Relaxed structures: Ta4InSnC2

In Ta4InSnC2, a fraction x of the Sn atoms was replaced by Pb. Every composition used one cell of 16 atoms with 2 of these sites, and the atoms and the lattice relaxed.

Ta4InSnC2 (Amm2), relaxed in r2SCAN:
{"group": "Amm2", "cell": {"a": 14.1, "b": 3.195, "c": 5.533}, "sites": [["C", "4c", 0.252, 0, 0.6667], ["In", "2a", 0, 0, 0.0001], ["Sn", "2b", 0.5, 0, 0.3332], ["Ta", "4c", 0.1693, 0, 0.3333], ["Ta", "4c", 0.3356, 0, 0]]}

Ta4InSnC2 (Amm2), relaxed in PBEsol:
{"group": "Amm2", "cell": {"a": 14.043, "b": 3.176, "c": 5.502}, "sites": [["C", "4c", 0.2517, 0, 0.6667], ["In", "2a", 0, 0, 0.0001], ["Sn", "2b", 0.5, 0, 0.3331], ["Ta", "4c", 0.1688, 0, 0.3333], ["Ta", "4c", 0.3352, 0, 0]]}

Ta8In2SnPbC4 (Imm2), relaxed in PBEsol:
{"group": "Imm2", "cell": {"a": 3.184, "b": 28.226, "c": 5.521}, "sites": [["C", "4d", 0, 0.1252, 0.333], ["C", "4d", 0, 0.375, 0.3337], ["In", "4d", 0, 0.2501, 0.9998], ["Pb", "2a", 0, 0, 0.6657], ["Sn", "2b", 0, 0.5, 0.6678], ["Ta", "4d", 0, 0.0836, 0.0017], ["Ta", "4d", 0, 0.1661, 0.6673], ["Ta", "4d", 0, 0.3338, 0.666], ["Ta", "4d", 0, 0.4156, 0.9984]]}

Ta4InPbC2 (Amm2), relaxed in r2SCAN:
{"group": "Amm2", "cell": {"a": 14.23, "b": 3.214, "c": 5.574}, "sites": [["C", "4c", 0.2483, 0, 0.6667], ["In", "2a", 0, 0, 0.0001], ["Pb", "2b", 0.5, 0, 0.3331], ["Ta", "4c", 0.167, 0, 0.3334], ["Ta", "4c", 0.3292, 0, 0]]}

Ta4InPbC2 (Amm2), relaxed in PBEsol:
{"group": "Amm2", "cell": {"a": 14.181, "b": 3.192, "c": 5.535}, "sites": [["C", "4c", 0.2481, 0, 0.6667], ["In", "2a", 0, 0, 0.0001], ["Pb", "2b", 0.5, 0, 0.3333], ["Ta", "4c", 0.1665, 0, 0.3333], ["Ta", "4c", 0.3293, 0, 0]]}
